Relaxed structures: La5InAl4

One point defect at a time was put into La5InAl4: Al vacancy (site 2 of 2); La vacancy (site 3 of 3). The perfect cell has 40 atoms. Its lattice was held, and the atoms relaxed.

A neutral Al vacancy (site 2 of 2) in La5InAl4 (P4/mmm), 40-atom cell, relaxed in r2SCAN:
{"group": "I4mm", "cell": {"a": 7.66, "c": 38.649}, "sites": [["Al", "2a", 0, 0, 0.1021], ["Al", "2a", 0, 0, 0.2046], ["Al", "2a", 0, 0, 0.2971], ["Al", "2a", 0, 0, 0.6044], ["Al", "2a", 0, 0, 0.6993], ["Al", "2a", 0, 0, 0.8048], ["Al", "2a", 0, 0, 0.8934], ["Al", "4b", 0, 0.5, 0.103], ["Al", "4b", 0, 0.5, 0.202], ["Al", "4b", 0, 0.5, 0.3006], ["Al", "4b", 0, 0.5, 0.3961], ["In", "2a", 0, 0, 0.4974], ["In", "2a", 0, 0, 0.9983], ["In", "4b", 0, 0.5, 0.4985], ["La", "8c", 0.2403, 0.2403, 0.3489], ["La", "8c", 0.2441, 0.2441, 0.751], ["La", "8c", 0.2463, 0.2463, 0.1527], ["La", "8c", 0.2481, 0.2481, 0.4442], ["La", "8c", 0.2485, 0.2485, 0.5535]]}

A neutral Al vacancy (site 2 of 2) in La5InAl4 (P4/mmm), 40-atom cell, relaxed in PBEsol:
{"group": "I4mm", "cell": {"a": 7.547, "c": 37.971}, "sites": [["Al", "2a", 0, 0, 0.1019], ["Al", "2a", 0, 0, 0.2056], ["Al", "2a", 0, 0, 0.2956], ["Al", "2a", 0, 0, 0.6049], ["Al", "2a", 0, 0, 0.6983], ["Al", "2a", 0, 0, 0.8063], ["Al", "2a", 0, 0, 0.8927], ["Al", "4b", 0, 0.5, 0.1031], ["Al", "4b", 0, 0.5, 0.202], ["Al", "4b", 0, 0.5, 0.3008], ["Al", "4b", 0, 0.5, 0.3959], ["In", "2a", 0, 0, 0.4979], ["In", "2a", 0, 0, 0.998], ["In", "4b", 0, 0.5, 0.4984], ["La", "8c", 0.2379, 0.2379, 0.3491], ["La", "8c", 0.242, 0.242, 0.7512], ["La", "8c", 0.2452, 0.2452, 0.1527], ["La", "8c", 0.2475, 0.2475, 0.4439], ["La", "8c", 0.2486, 0.2486, 0.5535]]}

A neutral La vacancy (site 3 of 3) in La5InAl4 (P4/mmm), 40-atom cell, relaxed in r2SCAN:
{"group": "I4mm", "cell": {"a": 7.66, "c": 38.649}, "sites": [["Al", "8c", 0.1983, 0.1983, 0.1555], ["Al", "8c", 0.2279, 0.2279, 0.5523], ["Al", "8c", 0.2355, 0.2355, 0.8494], ["Al", "8c", 0.2463, 0.2463, 0.951], ["In", "8c", 0.2076, 0.2076, 0.2417], ["La", "2a", 0, 0, 0.0049], ["La", "2a", 0, 0, 0.0921], ["La", "2a", 0, 0, 0.3076], ["La", "2a", 0, 0, 0.3995], ["La", "2a", 0, 0, 0.4972], ["La", "2a", 0, 0, 0.6102], ["La", "2a", 0, 0, 0.6957], ["La", "2a", 0, 0, 0.7938], ["La", "2a", 0, 0, 0.9028], ["La", "4b", 0, 0.5, 0.0012], ["La", "4b", 0, 0.5, 0.1017], ["La", "4b", 0, 0.5, 0.1963], ["La", "4b", 0, 0.5, 0.3002], ["La", "4b", 0, 0.5, 0.4008]]}

A neutral La vacancy (site 3 of 3) in La5InAl4 (P4/mmm), 40-atom cell, relaxed in PBEsol:
{"group": "I4mm", "cell": {"a": 7.547, "c": 37.971}, "sites": [["Al", "8c", 0.1993, 0.1993, 0.155], ["Al", "8c", 0.2274, 0.2274, 0.552], ["Al", "8c", 0.2377, 0.2377, 0.8499], ["Al", "8c", 0.245, 0.245, 0.9511], ["In", "8c", 0.209, 0.209, 0.2419], ["La", "2a", 0, 0, 0.0055], ["La", "2a", 0, 0, 0.0919], ["La", "2a", 0, 0, 0.3071], ["La", "2a", 0, 0, 0.4], ["La", "2a", 0, 0, 0.497], ["La", "2a", 0, 0, 0.6104], ["La", "2a", 0, 0, 0.6957], ["La", "2a", 0, 0, 0.7941], ["La", "2a", 0, 0, 0.9024], ["La", "4b", 0, 0.5, 0.0013], ["La", "4b", 0, 0.5, 0.1015], ["La", "4b", 0, 0.5, 0.1961], ["La", "4b", 0, 0.5, 0.3002], ["La", "4b", 0, 0.5, 0.4009]]}
